Relaxed structures: NaLiAu2I2Br4

The amount of Se in NaLiAu2I2Br4 was varied, by putting it in place of one I atom (next to 2 Au and 1 Li) in cells of 30 and 20 atoms. In each cell the atoms and the lattice relaxed.

NaLiAu2I2Br4 (P1), relaxed in r2SCAN:
10
Lattice="6.0174 4.1144 0.3409 5.7113 -3.6698 0.0882 3.412 -0.0838 -6.8973" pbc="T T T"
Au 9.1 -3.733 -6.722
Br 8.055 -1.577 -6.111
I 7.561 2.823 -4.938
Li 11.631 1.606 -4.646
Br 5.294 -0.101 -3.946
Au 7.675 0.085 -3.308
Br 10.052 0.3 -2.755
Na 3.459 -1.198 -1.949
I 7.394 -2.288 -1.404
Br 7.034 1.953 -0.135

NaLiAu2I2Br4 (P1), relaxed in PBEsol:
10
Lattice="5.9866 4.0073 0.3669 5.6542 -3.5278 0.0249 3.4094 -0.1497 -6.8627" pbc="T T T"
Au 3.417 -0.158 -6.751
Br 7.985 -1.575 -6.044
I 7.583 2.603 -4.762
Li 11.558 1.519 -4.629
Br 5.235 -0.078 -4.034
Au 7.615 0.102 -3.354
Br 9.987 0.24 -2.733
Na 3.49 -1.112 -1.928
I 7.206 -2.075 -1.583
Br 7.06 1.87 -0.164

Se substituting for I (next to 2 Au and 1 Li) in NaLiAu2I2Br4 (P1), 16.7% Se, relaxed in r2SCAN:
30
Lattice="-2.699 -4.4697 -7.1615 3.7121 7.359 -6.0904 11.9661 0.4213 0.5097" pbc="T T T"
Au 12.955 3.314 -12.607
I 10.985 2.221 -11.111
Br 3.061 2.861 -10.533
Au 5.454 3.213 -9.822
Br 1.712 -0.722 -9.625
Br 7.817 3.504 -9.163
Na 6.802 -1.629 -8.727
Na 0.942 2.02 -8.699
I 5.182 1.005 -8.012
Na 7.216 6.079 -7.989
I 11.135 5.098 -7.655
Br 4.471 -2.52 -7.002
Br 10.559 1.39 -6.637
Br 4.695 5.168 -6.554
Au 3.39 -0.341 -6.507
Br 8.196 -1.822 -6.014
Br 2.3 1.857 -6.036
Au 9.466 3.493 -5.933
Br 8.356 5.576 -5.235
I 1.418 -1.465 -5.005
Li 5.844 -2.547 -4.768
Li 11.848 1.422 -4.379
Li 6.007 4.753 -4.268
Se 7.886 2.52 -4.211
Br 5.431 -0.004 -3.895
Au 7.813 0.139 -3.268
Br 11.613 3.768 -3.345
Au 2.057 3.56 -3.176
Br 10.182 0.126 -2.585
I 1.748 1.301 -1.416

Se substituting for I (next to 2 Au and 1 Li) in NaLiAu2I2Br4 (P1), 16.7% Se, relaxed in PBEsol:
30
Lattice="-2.6572 -4.4779 -7.2183 3.6446 7.1983 -6.0263 11.7789 0.4109 0.5214" pbc="T T T"
Au 12.749 3.112 -12.541
I 10.897 2.107 -10.801
Br 3.017 2.7 -10.671
Au 5.351 3.078 -9.847
Br 1.664 -0.86 -9.617
Br 7.691 3.328 -9.108
Na 6.756 -1.712 -8.725
Na 1.04 1.935 -8.624
I 4.976 0.898 -8.192
Na 7.119 5.963 -7.949
I 10.888 4.978 -7.668
Br 4.416 -2.609 -7.041
Br 10.397 1.297 -6.645
Au 3.35 -0.461 -6.481
Br 4.627 5.024 -6.517
Br 8.05 -1.871 -5.985
Br 2.27 1.728 -5.955
Au 9.322 3.39 -5.921
Br 8.226 5.454 -5.174
Li 5.713 -2.512 -4.788
I 1.477 -1.484 -4.75
Li 11.609 1.348 -4.371
Li 5.902 4.561 -4.241
Se 7.794 2.479 -4.143
Br 5.337 0.007 -4.004
Br 11.395 3.71 -3.445
Au 7.69 0.086 -3.317
Au 1.987 3.521 -3.186
Br 10.033 0.051 -2.592
I 1.575 1.322 -1.559
